Crystal record: HfNb2MoN4 (P2/m)

HfNb2MoN4 was derived from TiNb2MoN4 (P2/m; itself made from MoN by substitution) by replacing Ti by Hf.

Structure relaxed by PBEsol in the program VASP. Relaxed separately: the machine-learned potential PET-OMat-S.

Computing times, on virtual CPUs of a shared server
Method | k-points | One run
PBEsol (VASP) | 8×13×7 | 4.5 min on 2 CPUs
LAK (VASP) | 8×13×7 | 4.7 min on 6 CPUs
PET-OMat-S | n/a | under 1 s on 1 CPU
One run is the wall time to compute the 8-atom cell from scratch, at fixed geometry with those k-points, plus any analysis of its bands, orbitals and charges, which differs between methods.

The density of states is a broadened average over interpolated bands, and can be 20% or more from the value at the Fermi level itself.

Formation energy (eV/atom): PBEsol gives −1.166, PET-OMat-S gives −0.929
Volume per atom (Å³): PBEsol gives 10.64, PET-OMat-S gives 11.09
Bulk modulus (GPa): PET-OMat-S gives 290
Density of states at E_F (states/eV per atom): PBEsol gives 0.27

It has no band gap in PBEsol, and the states at the Fermi level are mainly Nb d and Mo d.

At 0 K, PET-OMat-S finds it unstable, with imaginary vibration at the zone centre (down to 81i cm⁻¹).

The crystal is monoclinic (P2/m). Its primitive cell in extended XYZ format, in Å:
8
Lattice="5.0372 0 0.0037 0 -2.9252 0 -0.0042 0 -5.7767" pbc="T T T"
N 0.854 -1.463 -4.315
N 1.701 0 -1.464
N 3.332 0 -4.309
N 4.178 -1.463 -1.458
Hf 0 0 0
Nb -0.002 0 -2.888
Nb 2.519 -1.463 0.002
Mo 2.516 -1.463 -2.886